Relaxed structures: LaNi4Si

In LaNi4Si, one La atom in 6 was replaced by Zr or Hf. All runs used one cell of 36 atoms, in which the atoms and the lattice relaxed.

LaNi4Si (Cmmm), relaxed in HSE06:
{"group": "Cmmm", "cell": {"a": 5.244, "b": 8.132, "c": 3.971}, "sites": [["La", "2a", 0, 0, 0], ["Ni", "4f", 0.25, 0.25, 0.5], ["Ni", "4i", 0, 0.3439, 0], ["Si", "2c", 0, 0.5, 0.5]]}

LaNi4Si (Cmmm), relaxed in HISS:
{"group": "Cmmm", "cell": {"a": 5.253, "b": 8.038, "c": 3.977}, "sites": [["La", "2a", 0, 0, 0], ["Ni", "4f", 0.25, 0.25, 0.5], ["Ni", "4i", 0, 0.3443, 0], ["Si", "2c", 0, 0.5, 0.5]]}

Zr substituting for La in LaNi4Si (Cmmm), 1 in 6, relaxed in r2SCAN:
{"group": "Cmmm", "cell": {"a": 8.166, "b": 15.424, "c": 7.913}, "sites": [["La", "2d", 0, 0, 0.5], ["La", "4i", 0, 0.3317, 0], ["La", "4j", 0, 0.333, 0.5], ["Ni", "4g", 0.1651, 0.5, 0], ["Ni", "4h", 0.158, 0.5, 0.5], ["Ni", "8m", 0.25, 0.25, 0.2464], ["Ni", "8p", 0.1564, 0.1589, 0], ["Ni", "8q", 0.1593, 0.1672, 0.5], ["Ni", "16r", 0.2445, 0.0809, 0.2487], ["Si", "4l", 0, 0.5, 0.2479], ["Si", "8n", 0, 0.1637, 0.248], ["Zr", "2a", 0, 0, 0]]}

Zr substituting for La in LaNi4Si (Cmmm), 1 in 6, relaxed in PBEsol:
{"group": "Cmmm", "cell": {"a": 8.123, "b": 15.284, "c": 7.887}, "sites": [["La", "2d", 0, 0, 0.5], ["La", "4i", 0, 0.3319, 0], ["La", "4j", 0, 0.3331, 0.5], ["Ni", "4g", 0.1656, 0.5, 0], ["Ni", "4h", 0.159, 0.5, 0.5], ["Ni", "8m", 0.25, 0.25, 0.2464], ["Ni", "8p", 0.1574, 0.1595, 0], ["Ni", "8q", 0.1603, 0.1675, 0.5], ["Ni", "16r", 0.2446, 0.0811, 0.2489], ["Si", "4l", 0, 0.5, 0.248], ["Si", "8n", 0, 0.1639, 0.2482], ["Zr", "2a", 0, 0, 0]]}

Zr substituting for La in LaNi4Si (Cmmm), 1 in 6, relaxed in HSE06:
{"group": "Cmmm", "cell": {"a": 8.069, "b": 15.5, "c": 7.955}, "sites": [["La", "2d", 0, 0, 0.5], ["La", "4i", 0, 0.332, 0], ["La", "4j", 0, 0.3332, 0.5], ["Ni", "4g", 0.1634, 0.5, 0], ["Ni", "4h", 0.1567, 0.5, 0.5], ["Ni", "8m", 0.25, 0.25, 0.2467], ["Ni", "8p", 0.1553, 0.1587, 0], ["Ni", "8q", 0.1576, 0.1674, 0.5], ["Ni", "16r", 0.2447, 0.081, 0.2489], ["Si", "4l", 0, 0.5, 0.2472], ["Si", "8n", 0, 0.1637, 0.2479], ["Zr", "2a", 0, 0, 0]]}

Zr substituting for La in LaNi4Si (Cmmm), 1 in 6, relaxed in HISS:
{"group": "Cmmm", "cell": {"a": 7.996, "b": 15.512, "c": 7.953}, "sites": [["La", "2d", 0, 0, 0.5], ["La", "4i", 0, 0.332, 0], ["La", "4j", 0, 0.3332, 0.5], ["Ni", "4g", 0.163, 0.5, 0], ["Ni", "4h", 0.1562, 0.5, 0.5], ["Ni", "8m", 0.25, 0.25, 0.2467], ["Ni", "8p", 0.1547, 0.1584, 0], ["Ni", "8q", 0.157, 0.1673, 0.5], ["Ni", "16r", 0.2449, 0.081, 0.2489], ["Si", "4l", 0, 0.5, 0.2467], ["Si", "8n", 0, 0.1635, 0.2477], ["Zr", "2a", 0, 0, 0]]}

Hf substituting for La in LaNi4Si (Cmmm), 1 in 6, relaxed in r2SCAN:
{"group": "Cmmm", "cell": {"a": 8.154, "b": 15.418, "c": 7.914}, "sites": [["Hf", "2a", 0, 0, 0], ["La", "2d", 0, 0, 0.5], ["La", "4i", 0, 0.3313, 0], ["La", "4j", 0, 0.3332, 0.5], ["Ni", "4g", 0.1658, 0.5, 0], ["Ni", "4h", 0.158, 0.5, 0.5], ["Ni", "8m", 0.25, 0.25, 0.2459], ["Ni", "8p", 0.1557, 0.1577, 0], ["Ni", "8q", 0.1595, 0.1673, 0.5], ["Ni", "16r", 0.2437, 0.0806, 0.2486], ["Si", "4l", 0, 0.5, 0.2476], ["Si", "8n", 0, 0.1639, 0.2483]]}

Hf substituting for La in LaNi4Si (Cmmm), 1 in 6, relaxed in PBEsol:
{"group": "Cmmm", "cell": {"a": 8.113, "b": 15.281, "c": 7.888}, "sites": [["Hf", "2a", 0, 0, 0], ["La", "2d", 0, 0, 0.5], ["La", "4i", 0, 0.3316, 0], ["La", "4j", 0, 0.3333, 0.5], ["Ni", "4g", 0.1662, 0.5, 0], ["Ni", "4h", 0.159, 0.5, 0.5], ["Ni", "8m", 0.25, 0.25, 0.2459], ["Ni", "8p", 0.1567, 0.1585, 0], ["Ni", "8q", 0.1605, 0.1676, 0.5], ["Ni", "16r", 0.2438, 0.0809, 0.2488], ["Si", "4l", 0, 0.5, 0.2477], ["Si", "8n", 0, 0.1642, 0.2485]]}

Hf substituting for La in LaNi4Si (Cmmm), 1 in 6, relaxed in HSE06:
{"group": "Cmmm", "cell": {"a": 8.061, "b": 15.5, "c": 7.954}, "sites": [["Hf", "2a", 0, 0, 0], ["La", "2d", 0, 0, 0.5], ["La", "4i", 0, 0.3318, 0], ["La", "4j", 0, 0.3335, 0.5], ["Ni", "4g", 0.1636, 0.5, 0], ["Ni", "4h", 0.1567, 0.5, 0.5], ["Ni", "8m", 0.25, 0.25, 0.2463], ["Ni", "8p", 0.1548, 0.1579, 0], ["Ni", "8q", 0.1577, 0.1675, 0.5], ["Ni", "16r", 0.2439, 0.0808, 0.2488], ["Si", "4l", 0, 0.5, 0.2471], ["Si", "8n", 0, 0.164, 0.2483]]}

Hf substituting for La in LaNi4Si (Cmmm), 1 in 6, relaxed in HISS:
{"group": "Cmmm", "cell": {"a": 7.989, "b": 15.511, "c": 7.952}, "sites": [["Hf", "2a", 0, 0, 0], ["La", "2d", 0, 0, 0.5], ["La", "4i", 0, 0.3318, 0], ["La", "4j", 0, 0.3335, 0.5], ["Ni", "4g", 0.1627, 0.5, 0], ["Ni", "4h", 0.1562, 0.5, 0.5], ["Ni", "8m", 0.25, 0.25, 0.2465], ["Ni", "8p", 0.1543, 0.1577, 0], ["Ni", "8q", 0.157, 0.1674, 0.5], ["Ni", "16r", 0.244, 0.0807, 0.2487], ["Si", "4l", 0, 0.5, 0.2468], ["Si", "8n", 0, 0.1638, 0.2481]]}
